Relaxed structures: WMo3N4

Films of WMo3N4 with (11-20) faces were cut to different thicknesses. Each has the bulk's composition, and bare surfaces. The in-plane lattice was held at the bulk's, and all atoms relaxed.

The (11-20) surface of WMo3N4 (P-6m2), 4.3 Å film, relaxed in PBEsol (Quantum ESPRESSO):
24
Lattice="11.3342 0 0 0 4.9083 0 0 0 15.8369" pbc="T T F"
N 1.454 0.877 6.571
N 9.88 0.877 6.571
N 4.231 4.038 6.572
N 7.103 4.038 6.572
Mo 0 2.299 6.718
Mo 2.836 2.414 6.69
Mo 8.499 2.414 6.69
W 5.667 2.624 6.655
Mo 0 0.014 7.918
Mo 2.829 0.019 7.918
W 5.667 0.001 7.918
Mo 8.505 0.019 7.918
N 4.29 1.571 7.918
N 7.045 1.571 7.918
N 1.453 3.363 7.918
N 9.881 3.363 7.918
Mo 0 2.299 9.119
Mo 2.836 2.414 9.147
Mo 8.499 2.414 9.147
W 5.667 2.624 9.182
N 1.454 0.877 9.266
N 9.88 0.877 9.266
N 4.231 4.038 9.265
N 7.103 4.038 9.265

The (11-20) surface of WMo3N4 (P-6m2), 5.7 Å film, relaxed in PBEsol (Quantum ESPRESSO):
32
Lattice="11.3342 0 0 0 4.9083 0 0 0 17.2553" pbc="T T F"
N 1.453 0.907 6.592
N 9.881 0.907 6.592
W 5.667 2.546 6.635
N 4.232 3.996 6.588
N 7.102 3.996 6.588
Mo 0 2.361 6.651
Mo 2.825 2.446 6.764
Mo 8.509 2.446 6.764
Mo 2.822 0 7.869
Mo 8.512 0 7.869
Mo 0 0.071 7.864
N 4.348 1.572 7.891
N 6.986 1.572 7.891
N 1.327 3.341 7.882
N 10.007 3.341 7.882
W 5.667 4.857 7.856
N 1.327 0.887 9.373
N 10.007 0.887 9.373
W 5.667 2.403 9.4
Mo 0 2.525 9.391
Mo 2.822 2.454 9.386
Mo 8.512 2.454 9.386
N 4.348 4.026 9.365
N 6.986 4.026 9.365
Mo 2.825 4.9 10.491
Mo 8.509 4.9 10.491
W 5.667 0.092 10.62
Mo 0 4.815 10.604
N 4.232 1.542 10.667
N 7.102 1.542 10.667
N 1.453 3.361 10.664
N 9.881 3.361 10.664

The (11-20) surface of WMo3N4 (P-6m2), 7.1 Å film, relaxed in PBEsol (Quantum ESPRESSO):
40
Lattice="11.3342 0 0 0 4.9083 0 0 0 18.6738" pbc="T T F"
N 1.433 0.895 6.567
N 9.902 0.895 6.567
Mo 0 2.338 6.625
W 5.667 2.573 6.599
N 4.239 4.011 6.571
N 7.095 4.011 6.571
Mo 2.828 2.425 6.696
Mo 8.506 2.425 6.696
Mo 2.821 0.022 7.843
Mo 8.513 0.022 7.843
Mo 0 0.027 7.866
N 4.338 1.61 7.903
N 6.996 1.61 7.903
N 1.357 3.302 7.9
N 9.977 3.302 7.9
W 5.667 4.886 7.855
N 1.356 0.829 9.337
N 9.978 0.829 9.337
Mo 2.816 2.442 9.337
W 5.667 2.423 9.337
Mo 8.519 2.442 9.337
Mo 0 2.507 9.337
N 4.328 4.085 9.337
N 7.006 4.085 9.337
Mo 0 0.027 10.808
Mo 2.821 0.022 10.831
Mo 8.513 0.022 10.831
N 4.338 1.61 10.77
N 6.996 1.61 10.77
N 1.357 3.302 10.774
N 9.977 3.302 10.774
W 5.667 4.886 10.819
Mo 0 2.338 12.049
Mo 2.828 2.425 11.978
Mo 8.506 2.425 11.978
N 1.433 0.895 12.107
N 9.902 0.895 12.107
W 5.667 2.573 12.075
N 4.239 4.011 12.103
N 7.095 4.011 12.103
